Pd3HgZn2 (P4/mmm)

Pd3HgZn2 was built from Pd3AuZn2 (P4/mmm) by replacing Au by Hg.

Structure relaxed by r2SCAN in our DFT code. Relaxed separately: the hybrid HSE06 (our DFT code), PBEsol (our DFT code) and the machine-learned potential PET-OMat-S.

Computing times, on virtual CPUs of a shared AMD EPYC server
Method | k-points | One run
r2SCAN (our DFT code) | 12×12×4 | 49 s on 1 CPU
PBEsol (our DFT code) | 12×12×4 | 28 s on 1 CPU
r2SCAN-L (VASP) | 12×12×4 | not given
r2SCAN+SOC (our DFT code) | 12×12×4 | 96 s on 2 CPUs
HSE06 (our DFT code) | 10×10×3 | 35 s on 4 CPUs
PET-OMat-S | n/a | under 1 s on 1 CPU
One run is the wall time to compute the 6-atom cell from scratch, at fixed geometry with those k-points, plus any analysis of its bands, orbitals and charges, which differs between methods.

HSE06 tends to make a metal's bands too wide and its moments too large, so a GGA is often nearer to measurement. The density of states is a broadened average over interpolated bands, and can be 20% or more from the value at the Fermi level itself.

The crystal is tetragonal, P4/mmm (No. 123), with a = 2.957 Å, c = 10.363 Å. Its sites are Zn 2h (1/2, 1/2, 0.1547); Pd 1a (0, 0, 0), 2g (0, 0, 0.3037); Hg 1d (1/2, 1/2, 1/2).

Property | Method and value
Formation energy (eV/atom) | r2SCAN gives −0.480, HSE06 gives −0.614, PBEsol gives −0.475, PET-OMat-S gives −0.442
Volume per atom (Å³) | r2SCAN gives 15.11, HSE06 gives 15.28, PBEsol gives 14.78, PET-OMat-S gives 15.68
Bulk modulus (GPa) | r2SCAN gives 145, HSE06 gives 134, PBEsol gives 158, PET-OMat-S gives 125
Density of states at E_F (states/eV per atom) | r2SCAN gives 0.26, HSE06 gives 0.21, PBEsol gives 0.25
Shear modulus (GPa) | r2SCAN gives 45, PBEsol gives 51, PET-OMat-S gives 41
Debye temperature from elasticity (K) | r2SCAN gives 264, PBEsol gives 279, PET-OMat-S gives 252
Highest phonon at Γ (cm⁻¹) | HSE06 gives 200, PBEsol gives 212, PET-OMat-S gives 194

It has no band gap in r2SCAN. It has none in HSE06 either. With 17×17×5 k-points in place of 12×12×4, r2SCAN gives a shear modulus of 49 GPa and a Debye temperature from elasticity of 275 K.

At 0 K, PBEsol finds no imaginary vibration at the zone centre.